Relaxed structures: Al4Zr2C5

In Al4Zr2C5, one C atom in 15 (next to 5 Al) was replaced by B or N. All runs used one cell of 33 atoms, in which the atoms and the lattice relaxed.

Al4Zr2C5 (R-3m), relaxed in r2SCAN+D3(BJ)-ATM:
{"group": "R-3m", "cell": {"a": 3.334, "c": 40.909}, "sites": [["Al", "6c", 0, 0, 0.3109], ["Al", "6c", 0, 0, 0.4109], ["C", "3b", 0, 0, 0.5], ["C", "6c", 0, 0, 0.2339], ["C", "6c", 0, 0, 0.3637], ["Zr", "6c", 0, 0, 0.1335]]}

Al4Zr2C5 (R-3m), relaxed in HSE06:
{"group": "R-3m", "cell": {"a": 3.335, "c": 40.911}, "sites": [["Al", "6c", 0, 0, 0.3109], ["Al", "6c", 0, 0, 0.4109], ["C", "3b", 0, 0, 0.5], ["C", "6c", 0, 0, 0.2332], ["C", "6c", 0, 0, 0.3638], ["Zr", "6c", 0, 0, 0.1335]]}

B substituting for C (next to 5 Al) in Al4Zr2C5 (R-3m), 1 in 15, relaxed in r2SCAN:
33
Lattice="0.0001 5.8032 0.0001 5.0258 2.9017 0.0003 -1.6758 -0.9675 -13.7945" pbc="T T T"
C 1.675 0.967 -12.461
C 0 3.868 -12.461
C 3.35 3.868 -12.46
Zr 1.673 2.9 -11.097
Zr 0.002 5.802 -11.096
Zr 3.35 5.806 -11.096
C 0.008 1.939 -9.703
C 1.666 4.841 -9.703
C 3.35 7.727 -9.703
Al 1.675 0.967 -8.784
Al 0 3.868 -8.784
Al 3.35 3.868 -8.844
C 1.675 0.967 -6.813
C 0 3.869 -6.813
B 3.351 3.869 -6.816
Al 0.065 1.972 -6.387
Al 1.61 4.874 -6.388
Al 3.35 7.662 -6.388
Al 3.351 3.869 -4.602
Al 1.675 0.967 -4.501
Al 0 3.869 -4.501
C 0.009 1.94 -4.251
C 1.666 4.841 -4.251
C 3.351 7.727 -4.251
Al -0.008 1.93 -2.294
Al 3.351 1.944 -2.294
Al 1.683 4.831 -2.294
C 1.675 0.967 -1.433
C 0 3.869 -1.433
C 3.351 3.869 -1.428
Zr 1.676 2.902 -0.007
Zr 0.001 5.801 -0.007
Zr 3.349 5.805 -0.007

B substituting for C (next to 5 Al) in Al4Zr2C5 (R-3m), 1 in 15, relaxed in PBEsol:
33
Lattice="0 5.7827 0.0003 5.008 2.8914 0.0006 -1.6705 -0.9645 -13.7321" pbc="T T T"
Zr 0 1.928 -13.729
Zr -1.67 4.816 -13.729
Zr 1.666 4.82 -13.729
C 1.668 0.963 -12.405
C -0.001 3.854 -12.405
C 3.337 3.854 -12.404
Zr 1.666 2.889 -11.059
Zr 0.001 5.78 -11.059
Zr 3.337 5.785 -11.059
C 0.006 1.931 -9.678
C 1.66 4.823 -9.678
C 3.337 7.701 -9.678
Al 1.668 0.963 -8.77
Al -0.001 3.854 -8.77
Al 3.337 3.854 -8.829
C 1.669 0.964 -6.795
C 0 3.855 -6.795
B 3.339 3.855 -6.793
Al 0.068 1.967 -6.363
Al 1.601 4.858 -6.363
Al 3.338 7.632 -6.363
Al 3.339 3.855 -4.564
Al 1.669 0.964 -4.458
Al 0 3.855 -4.458
C 0.007 1.932 -4.224
C 1.663 4.823 -4.224
C 3.339 7.702 -4.224
Al -0.008 1.923 -2.261
Al 3.339 1.938 -2.261
Al 1.678 4.814 -2.261
C 1.669 0.964 -1.412
C 0 3.855 -1.412
C 3.339 3.855 -1.404

B substituting for C (next to 5 Al) in Al4Zr2C5 (R-3m), 1 in 15, relaxed in r2SCAN+D3(BJ)-ATM:
33
Lattice="0.0001 5.7891 0.0001 5.0136 2.8946 0.0003 -1.6718 -0.9652 -13.7547" pbc="T T T"
C 1.671 0.965 -12.424
C 0 3.859 -12.424
C 3.342 3.859 -12.423
Zr 1.668 2.893 -11.063
Zr 0.002 5.787 -11.062
Zr 3.342 5.791 -11.062
C 0.008 1.934 -9.672
C 1.662 4.829 -9.672
C 3.342 7.708 -9.672
Al 1.67 0.965 -8.756
Al -0.001 3.859 -8.756
Al 3.341 3.859 -8.817
C 1.671 0.965 -6.791
C 0 3.859 -6.791
B 3.342 3.859 -6.795
Al 0.064 1.967 -6.37
Al 1.607 4.861 -6.37
Al 3.342 7.644 -6.37
Al 3.343 3.86 -4.587
Al 1.671 0.965 -4.491
Al 0 3.859 -4.491
C 0.009 1.935 -4.24
C 1.662 4.829 -4.24
C 3.342 7.709 -4.24
Al -0.007 1.925 -2.289
Al 3.343 1.939 -2.289
Al 1.679 4.82 -2.289
C 1.671 0.965 -1.431
C 0 3.859 -1.431
C 3.343 3.86 -1.426
Zr 1.672 2.895 -0.008
Zr 0.001 5.787 -0.008
Zr 3.341 5.791 -0.008

B substituting for C (next to 5 Al) in Al4Zr2C5 (R-3m), 1 in 15, relaxed in HSE06:
33
Lattice="0.0005 5.7874 -0.0002 5.0128 2.8941 -0.0004 -1.6701 -0.9642 -13.7664" pbc="T T T"
C 1.672 0.966 -12.438
C 0.002 3.859 -12.438
C 3.343 3.859 -12.435
Zr 1.671 2.894 -11.075
Zr 0.003 5.787 -11.074
Zr 3.343 5.79 -11.074
C 0.01 1.935 -9.706
C 1.664 4.828 -9.706
C 3.343 7.707 -9.706
Al 1.672 0.965 -8.771
Al 0.001 3.859 -8.771
Al 3.343 3.859 -8.83
C 0 3.859 -6.808
B 3.343 3.859 -6.809
C 1.672 6.752 -6.808
Al 0.066 1.967 -6.377
Al 1.605 4.86 -6.376
Al 3.342 7.64 -6.377
Al 3.342 3.859 -4.591
Al 1.671 0.965 -4.487
Al 0 3.858 -4.487
C 0.009 1.934 -4.236
C 1.662 4.828 -4.236
C 3.342 7.707 -4.236
Al -0.008 1.925 -2.285
Al 3.342 1.939 -2.285
Al 1.679 4.818 -2.285
C 1.671 0.965 -1.409
C 0.001 3.858 -1.409
C 3.342 3.859 -1.406
Zr 1.671 2.894 -0.006
Zr 0.002 5.785 -0.006
Zr 3.341 5.79 -0.006

N substituting for C (next to 5 Al) in Al4Zr2C5 (R-3m), 1 in 15, relaxed in r2SCAN:
33
Lattice="0 5.7649 0 4.9926 2.8825 0.0001 -1.6643 -0.9609 -13.6598" pbc="T T T"
C 1.664 0.96 -12.322
C 0 3.843 -12.322
C 3.329 3.843 -12.326
Zr 1.66 2.88 -10.973
Zr 0.004 5.762 -10.968
Zr 3.328 5.77 -10.968
C -0.004 1.919 -9.538
C 3.329 1.926 -9.538
C 1.668 4.802 -9.538
Al 1.664 0.961 -8.661
Al 0.001 3.843 -8.661
Al 3.328 3.843 -8.72
N 3.328 3.843 -6.838
C 1.664 0.961 -6.717
C 0 3.843 -6.717
Al -0.045 1.895 -6.376
Al 3.328 1.974 -6.376
Al 1.709 4.778 -6.376
Al 1.664 0.961 -4.578
Al 0 3.843 -4.578
C -0.006 1.918 -4.257
C 3.328 1.928 -4.257
C 1.67 4.801 -4.257
Al 3.328 3.843 -4.217
Al 0.039 1.944 -2.3
Al 1.625 4.827 -2.299
Al 3.328 7.642 -2.299
C 3.328 3.843 -1.501
C 1.665 0.961 -1.431
C 0 3.844 -1.431
Zr 1.664 2.882 -0.009
Zr 4.991 2.886 -0.009
Zr 3.33 5.762 -0.009

N substituting for C (next to 5 Al) in Al4Zr2C5 (R-3m), 1 in 15, relaxed in PBEsol:
33
Lattice="0 5.7476 0 4.9776 2.8738 -0.0001 -1.6591 -0.9579 -13.5973" pbc="T T T"
C 0 3.832 -12.265
C 3.319 3.832 -12.269
C 1.659 6.705 -12.265
Zr 1.655 2.871 -10.932
Zr 0.004 5.745 -10.928
Zr 3.319 5.753 -10.928
C -0.003 1.914 -9.514
C 3.319 1.919 -9.514
C 1.662 4.788 -9.514
Al 3.318 3.832 -8.699
Al 1.659 0.958 -8.642
Al 0.001 3.832 -8.642
N 3.318 3.832 -6.811
C 1.659 0.958 -6.693
C 0 3.832 -6.693
Al -0.044 1.89 -6.358
Al 3.319 1.967 -6.358
Al 1.704 4.764 -6.358
Al 1.659 0.958 -4.544
Al 0 3.832 -4.544
C -0.004 1.914 -4.23
C 3.318 1.92 -4.23
Al 3.318 3.832 -4.201
C 1.663 4.787 -4.23
Al 0.038 1.938 -2.27
Al 1.622 4.811 -2.269
Al 3.318 7.62 -2.269
C 3.318 3.832 -1.47
C 1.66 0.958 -1.404
C 0 3.832 -1.404
Zr 1.659 2.874 0
Zr 4.976 2.877 0
Zr 3.32 5.744 0

N substituting for C (next to 5 Al) in Al4Zr2C5 (R-3m), 1 in 15, relaxed in r2SCAN+D3(BJ)-ATM:
33
Lattice="0 5.7512 0 4.9807 2.8756 0 -1.6603 -0.9586 -13.6223" pbc="T T T"
C 1.66 0.958 -12.288
C -0.001 3.834 -12.288
C 3.321 3.834 -12.292
Zr 1.656 2.873 -10.942
Zr 0.004 5.749 -10.937
Zr 3.32 5.756 -10.937
C -0.004 1.915 -9.509
C 3.321 1.921 -9.509
C 1.664 4.791 -9.509
Al 3.32 3.834 -8.694
Al 1.66 0.959 -8.637
Al 0 3.834 -8.637
N 3.32 3.834 -6.816
C 1.66 0.959 -6.698
C 0 3.834 -6.698
Al -0.045 1.891 -6.359
Al 3.32 1.969 -6.359
Al 1.705 4.767 -6.359
Al 1.66 0.959 -4.565
Al 0 3.834 -4.565
C -0.005 1.914 -4.246
C 3.32 1.923 -4.246
Al 3.32 3.834 -4.209
C 1.666 4.79 -4.246
Al 0.039 1.939 -2.295
Al 1.622 4.815 -2.294
Al 3.32 7.624 -2.294
C 3.32 3.834 -1.498
C 1.661 0.958 -1.429
C 0 3.835 -1.429
Zr 1.66 2.875 -0.01
Zr 4.979 2.879 -0.01
Zr 3.322 5.748 -0.01

N substituting for C (next to 5 Al) in Al4Zr2C5 (R-3m), 1 in 15, relaxed in HSE06:
33
Lattice="0 5.7493 0 4.9791 2.8747 0.0001 -1.6598 -0.9583 -13.6246" pbc="T T T"
C 1.66 0.958 -12.289
C 0 3.833 -12.289
C 3.319 3.833 -12.293
Zr 1.655 2.872 -10.947
Zr 0.004 5.747 -10.942
Zr 3.319 5.754 -10.942
C -0.005 1.914 -9.526
C 3.319 1.921 -9.527
C 1.664 4.789 -9.527
Al 3.319 3.832 -8.702
Al 1.66 0.959 -8.646
Al 0 3.832 -8.646
N 3.319 3.833 -6.82
C 1.66 0.958 -6.704
C 0 3.833 -6.704
Al -0.044 1.891 -6.365
Al 3.319 1.967 -6.364
Al 1.703 4.766 -6.364
Al 1.66 0.958 -4.563
Al 0 3.833 -4.563
C -0.006 1.913 -4.242
C 3.319 1.923 -4.241
Al 3.319 3.833 -4.224
C 1.665 4.788 -4.241
Al 0.036 1.937 -2.287
Al 1.624 4.812 -2.286
Al 3.319 7.624 -2.286
C 3.319 3.833 -1.473
C 1.66 0.958 -1.412
C 0 3.833 -1.412
Zr 1.66 2.875 -0.006
Zr 4.977 2.878 -0.006
Zr 3.322 5.746 -0.006
